Orthorhombic Tm3Ni4Ge4 from first principles

The starting structure is that of Ce3Rh4Si4 (Immm), with Ce replaced by Tm, Rh replaced by Ni, and Si replaced by Ge.

Method
VASP relaxed the atoms and the lattice in PBE, with PBE PAW potentials (Ni_pv, Ge_d, Tm_3), a 520 eV cutoff, Gaussian smearing of 0.1 eV and 7×7×7 k-points along the computed cell's own vectors. The spins are collinear and spin–orbit coupling is left out, so no moment has an orbital part. An atom's moment is the part within a sphere round it, so the atoms' moments needn't add up to the cell's.

Computing times, on virtual CPUs of a shared server
Method | k-points | Work | Runs | Total CPU time
PBE (VASP) | 7×7×7 | 1 cell of 11 atoms, relaxed | 9 | 8.5 h
A total includes any relaxation, mostly from another method's geometry, and further runs for band edges, spin states, other properties or references, whose cells and meshes can differ.

The 4f electrons of Tm are frozen in the core, as in Tm³⁺, so no computed moment includes theirs. By Hund's rules the free ion has 7 μB, from spin and orbit together, and a crystal's field can lower that. The PBE formation energy is against the pure elements, each relaxed by the same method, and has no fitted corrections. In a test on known compounds, such values lay typically 0.05 eV per atom from measured enthalpies, and over 0.18 in one case of ten. It doesn't show whether the crystal is stable against other compounds.

Structure
The crystal is orthorhombic, Immm (No. 71), with a = 3.737 Å, b = 4.105 Å, c = 24.303 Å. These and the sites are of the conventional cell, and the computed one has 11 atoms.

Element | Site | Position | Spin moment in PBE, without the 4f electrons of Tm (μB)
Ni | 4i | 0, 0, 0.4038 | 0.00
Ni | 4j | 1/2, 0, 0.2475 | 0.00
Ge | 4i | 0, 0, 0.3069 | 0.00
Ge | 4j | 1/2, 0, 0.0522 | 0.00
Tm | 2d | 0, 1/2, 0 | 0.00
Tm | 4i | 0, 0, 0.1480 | 0.00

Results
Property | Method and value
Net spin moment of the 11-atom cell, without the 4f electrons of Tm | PBE gives 0.00 μB
Formation energy | PBE gives −0.713 eV/atom
Volume | PBE gives 16.95 Å³ per atom

In PBE the state given has no atom with a moment of 0.1 μB or more, and no gap or one of under 0.1 eV. Its spins started with sizes of 1.5 μB on Ni. The crystal was first relaxed from a start with parallel spins, and two other patterns of signs were then tried at that geometry. Both ended with much the same moments as the first. An order that wasn't tried may lie lower. The relaxation kept the symmetry of the atoms and their starting spins. Any distortions of under 0.02 Å were then averaged out.